Relaxed structures: Mo3ReS8

Biaxial strain was applied to Mo3ReS8 in the (010) plane. Positive strain is tensile. Indices refer to the conventional cell of the ordered crystal (Pmm2). On the hexagonal axes of the simpler crystal in which Mo and Re aren't told apart, (010) is of the type {0001}. The atoms and the rest of the lattice relaxed, so that the only stress is the imposed one.

Mo3ReS8 (Pmm2), +1% biaxial strain in the (010) plane, relaxed in PBE+D3(BJ) (VASP):
{"group": "Pmm2", "cell": {"a": 3.165, "b": 11.991, "c": 5.504}, "sites": [["Mo", "1a", 0, 0, 0.3339], ["Mo", "1b", 0, 0.5, 0.6839], ["Mo", "1c", 0.5, 0, 0.8343], ["Re", "1d", 0.5, 0.5, 0.1485], ["S", "2g", 0, 0.13, 0.667], ["S", "2g", 0, 0.3749, 0.3335], ["S", "2h", 0.5, 0.1301, 0.1672], ["S", "2h", 0.5, 0.3658, 0.832]]}

Mo3ReS8 (Pmm2), +2% biaxial strain in the (010) plane, relaxed in PBE+D3(BJ) (VASP):
{"group": "Pmm2", "cell": {"a": 3.196, "b": 11.941, "c": 5.559}, "sites": [["Mo", "1a", 0, 0, 0.3339], ["Mo", "1b", 0, 0.5, 0.6828], ["Mo", "1c", 0.5, 0, 0.8342], ["Re", "1d", 0.5, 0.5, 0.1498], ["S", "2g", 0, 0.1296, 0.667], ["S", "2g", 0, 0.3756, 0.3328], ["S", "2h", 0.5, 0.1297, 0.1673], ["S", "2h", 0.5, 0.3671, 0.8325]]}

Mo3ReS8 (Pmm2), +2% biaxial strain in the (010) plane, other dimensions held, relaxed in PBE+D3(BJ) (VASP):
{"group": "Pmm2", "cell": {"a": 3.196, "b": 12.047, "c": 5.559}, "sites": [["Mo", "1a", 0, 0, 0.3338], ["Mo", "1b", 0, 0.5, 0.683], ["Mo", "1c", 0.5, 0, 0.8341], ["Re", "1d", 0.5, 0.5, 0.1498], ["S", "2g", 0, 0.1286, 0.6669], ["S", "2g", 0, 0.3767, 0.3329], ["S", "2h", 0.5, 0.1287, 0.1672], ["S", "2h", 0.5, 0.3681, 0.8326]]}
